Relaxed structures: SrAg2GaS4

The outermost plane of S on both faces of a (100) film of SrAg2GaS4 was replaced by O, Se or Te. The film has 24 atoms in its cell. They relaxed, at the in-plane lattice that an earlier step gave it.

A (100) film of SrAg2GaS4, about 10 Å thick (on the ordered crystal's own axes), relaxed in PBEsol:
24
Lattice="6.732 0 0 0 7.3947 0 0 0 22.395" pbc="T T F"
S 4.648 1.426 6.508
S 2.084 5.969 6.508
Ga 3.366 0 7.701
Ag 6.577 1.376 7.897
Ag 0.155 6.018 7.897
Sr 3.366 3.697 7.954
S 1.955 1.255 9.071
S 4.777 6.14 9.071
S 5.374 2.437 9.892
S 1.358 4.958 9.892
Sr 0 0 11.197
Ag 3.366 2.187 11.197
Ga 0 3.697 11.197
Ag 3.366 5.208 11.197
S 1.358 2.437 12.503
S 5.374 4.958 12.503
S 4.777 1.255 13.324
S 1.955 6.14 13.324
Sr 3.366 3.697 14.441
Ag 0.155 1.376 14.498
Ag 6.577 6.018 14.498
Ga 3.366 0 14.694
S 2.084 1.426 15.887
S 4.648 5.969 15.887

A (100) film of SrAg2GaS4, about 10 Å thick (on the ordered crystal's own axes), relaxed in r2SCAN:
24
Lattice="6.732 0 0 0 7.3947 0 0 0 22.395" pbc="T T F"
S 4.635 1.422 6.402
S 2.097 5.972 6.402
Ga 3.366 0 7.611
Ag 6.583 1.389 7.798
Ag 0.149 6.005 7.798
Sr 3.366 3.697 7.881
S 1.965 1.236 9.004
S 4.767 6.159 9.004
S 5.387 2.442 9.876
S 1.345 4.952 9.876
Sr 0 0 11.197
Ag 3.366 2.16 11.197
Ga 0 3.697 11.197
Ag 3.366 5.235 11.197
S 1.345 2.442 12.519
S 5.387 4.952 12.519
S 4.767 1.236 13.391
S 1.965 6.159 13.391
Sr 3.366 3.697 14.514
Ag 0.149 1.389 14.597
Ag 6.583 6.005 14.597
Ga 3.366 0 14.784
S 2.097 1.422 15.993
S 4.635 5.972 15.993

A (100) film of SrAg2GaS4, about 10 Å thick (on the ordered crystal's own axes), with O for the outermost S, relaxed in PBEsol:
24
Lattice="6.732 0 0 0 7.3947 0 0 0 22.3805" pbc="T T F"
O 4.296 1.46 7.082
O 2.436 5.935 7.082
Ga 3.366 0 7.712
Sr 3.366 3.697 7.832
Ag 6.253 1.287 7.897
Ag 0.479 6.108 7.897
S 1.726 1.267 8.887
S 5.006 6.128 8.887
S 5.328 2.475 9.903
S 1.404 4.919 9.903
Sr 0 0 11.19
Ag 3.366 2.246 11.19
Ga 0 3.697 11.19
Ag 3.366 5.149 11.19
S 1.404 2.475 12.478
S 5.328 4.919 12.478
S 5.006 1.267 13.494
S 1.726 6.128 13.494
Ag 0.479 1.287 14.484
Sr 3.366 3.697 14.549
Ag 6.253 6.108 14.484
Ga 3.366 0 14.668
O 2.436 1.46 15.298
O 4.296 5.935 15.298

A (100) film of SrAg2GaS4, about 10 Å thick (on the ordered crystal's own axes), with O for the outermost S, relaxed in r2SCAN:
24
Lattice="6.732 0 0 0 7.3947 0 0 0 22.3805" pbc="T T F"
O 4.29 1.451 6.978
O 2.442 5.943 6.978
Ga 3.366 0 7.617
Sr 3.366 3.697 7.743
Ag 6.26 1.303 7.8
Ag 0.472 6.092 7.8
S 1.741 1.246 8.825
S 4.991 6.149 8.825
S 5.341 2.477 9.886
S 1.391 4.918 9.886
Sr 0 0 11.19
Ag 3.366 2.235 11.19
Ga 0 3.697 11.19
Ag 3.366 5.16 11.19
S 1.391 2.477 12.494
S 5.341 4.918 12.494
S 4.991 1.246 13.556
S 1.741 6.149 13.556
Ag 0.472 1.303 14.581
Sr 3.366 3.697 14.638
Ag 6.26 6.092 14.581
Ga 3.366 0 14.764
O 2.442 1.451 15.402
O 4.29 5.943 15.402

A (100) film of SrAg2GaS4, about 10 Å thick (on the ordered crystal's own axes), with Se for the outermost S, relaxed in PBEsol:
24
Lattice="6.732 0 0 0 7.3947 0 0 0 22.3805" pbc="T T F"
Se 4.715 1.424 6.332
Se 2.017 5.97 6.332
Ga 3.366 0 7.689
Ag 6.649 1.393 7.889
Ag 0.083 6.002 7.889
Sr 3.366 3.697 7.98
S 1.999 1.25 9.094
S 4.733 6.144 9.094
S 5.386 2.426 9.878
S 1.346 4.969 9.878
Sr 0 0 11.19
Ag 3.366 2.165 11.19
Ga 0 3.697 11.19
Ag 3.366 5.23 11.19
S 1.346 2.426 12.502
S 5.386 4.969 12.502
S 4.733 1.25 13.286
S 1.999 6.144 13.286
Sr 3.366 3.697 14.401
Ag 0.083 1.393 14.492
Ag 6.649 6.002 14.492
Ga 3.366 0 14.691
Se 2.017 1.424 16.049
Se 4.715 5.97 16.049

A (100) film of SrAg2GaS4, about 10 Å thick (on the ordered crystal's own axes), with Se for the outermost S, relaxed in r2SCAN:
24
Lattice="6.732 0 0 0 7.3947 0 0 0 22.3805" pbc="T T F"
Se 4.697 1.428 6.227
Se 2.035 5.967 6.227
Ga 3.366 0 7.6
Ag 6.651 1.406 7.784
Ag 0.081 5.989 7.784
Sr 3.366 3.697 7.914
S 2.004 1.231 9.023
S 4.728 6.164 9.023
S 5.397 2.432 9.864
S 1.335 4.963 9.864
Sr 0 0 11.19
Ag 3.366 2.128 11.19
Ga 0 3.697 11.19
Ag 3.366 5.266 11.19
S 1.335 2.432 12.516
S 5.397 4.963 12.516
S 4.728 1.231 13.358
S 2.004 6.164 13.358
Sr 3.366 3.697 14.467
Ag 0.081 1.406 14.596
Ag 6.651 5.989 14.596
Ga 3.366 0 14.781
Se 2.035 1.428 16.154
Se 4.697 5.967 16.154

A (100) film of SrAg2GaS4, about 10 Å thick (on the ordered crystal's own axes), with Te for the outermost S, relaxed in PBEsol:
24
Lattice="6.732 0 0 0 7.3947 0 0 0 22.3805" pbc="T T F"
Te 4.817 1.423 6.069
Te 1.915 5.971 6.069
Ga 3.366 0 7.678
Ag 0.008 1.417 7.859
Ag 6.724 5.977 7.859
Sr 3.366 3.697 8.041
S 2.047 1.243 9.118
S 4.685 6.152 9.118
S 5.402 2.405 9.872
S 1.33 4.99 9.872
Sr 0 0 11.19
Ag 3.366 2.132 11.19
Ga 0 3.697 11.19
Ag 3.366 5.263 11.19
S 1.33 2.405 12.509
S 5.402 4.99 12.509
S 4.685 1.243 13.262
S 2.047 6.152 13.262
Sr 3.366 3.697 14.339
Ag 6.724 1.417 14.521
Ag 0.008 5.977 14.521
Ga 3.366 0 14.702
Te 1.915 1.423 16.311
Te 4.817 5.971 16.311

A (100) film of SrAg2GaS4, about 10 Å thick (on the ordered crystal's own axes), with Te for the outermost S, relaxed in r2SCAN:
24
Lattice="6.732 0 0 0 7.3947 0 0 0 22.3805" pbc="T T F"
Te 4.786 1.455 5.95
Te 1.946 5.94 5.95
Ga 3.366 0 7.578
Ag 6.731 1.434 7.743
Ag 0.001 5.961 7.743
Sr 3.366 3.697 8
S 2.043 1.216 9.034
S 4.689 6.179 9.034
S 5.412 2.41 9.862
S 1.32 4.984 9.862
Sr 0 0 11.19
Ag 3.366 2.064 11.19
Ga 0 3.697 11.19
Ag 3.366 5.33 11.19
S 1.32 2.41 12.518
S 5.412 4.984 12.518
S 4.689 1.216 13.346
S 2.043 6.179 13.346
Sr 3.366 3.697 14.381
Ag 0.001 1.434 14.637
Ag 6.731 5.961 14.637
Ga 3.366 0 14.803
Te 1.946 1.455 16.43
Te 4.786 5.94 16.43
